TiAgCu2 (I-4m2)

This crystal was modelled from TiAgAl2 (I-4m2; itself made from TiAl3 by substitution) by replacing Al by Cu.

We optimised the atoms and lattice with plane-wave PBEsol, keeping the symmetry. For comparison we relaxed it with the machine-learned potential PET-OMat-S.

Computing times, on virtual CPUs of a shared Intel Xeon (Granite Rapids) server
Method | k-points | One run
PBEsol | 10×10×10 | 50 s on 1 CPU
PET-OMat-S | n/a | under 1 s on 1 CPU
One run is the wall time to compute the 4-atom cell from scratch, at fixed geometry with those k-points, plus any analysis of its bands, orbitals and charges, which differs between methods.

The plasma energy is the unscreened one, from the bands' slopes on the Fermi surface, which was sampled on a fine grid of its own, and not on the k-mesh. It is not the plasmon's energy, which is shifted by transitions between bands. Among metals that have been measured, Drude fits to optical data mostly come within 10% of such values for simple and noble metals. They are up to about 40% lower for transition metals and their compounds, and lower still for strongly correlated ones. The mean over directions is a root mean square, and can be far from the value in any one direction: here the values in the basal plane and along c differ by a factor of up to 1.5. The resistivity is only the part that phonons cause in a perfect, ordered crystal, by the Boltzmann equation with harmonic phonons and no thermal expansion. In tests, half of 39 compounds measured 1.2 to 2 times PBEsol's, in part from their defects. A third measured more, carbides often several times as much, and a few somewhat less. The mean over directions is the inverse of the mean conductivity, and is near a polycrystal's value.

The crystal is tetragonal (I-4m2). Its primitive cell in extended XYZ format, in Å:
4
Lattice="-3.9165 0 0 0 3.9165 0 1.9583 -1.9583 -3.6186" pbc="T T T"
Cu -1.958 1.958 0
Cu 0 1.958 -1.809
Ti 0 0 0
Ag -1.958 0 -1.809

Property | PBEsol | PET-OMat-S
Formation energy (eV/atom) | 0.040 | 0.045
Volume per atom (Å³) | 13.88 | 14.49
Resistivity from phonons at 300 K (mean over directions), in μΩ cm | 33.5 | n/a
Drude plasma energy (mean over directions), in eV | 3.89 | n/a

It has no band gap in PBEsol.

At 0 K, PBEsol finds no imaginary vibration in a supercell of 108 atoms. In PBEsol it is unstable against its elements.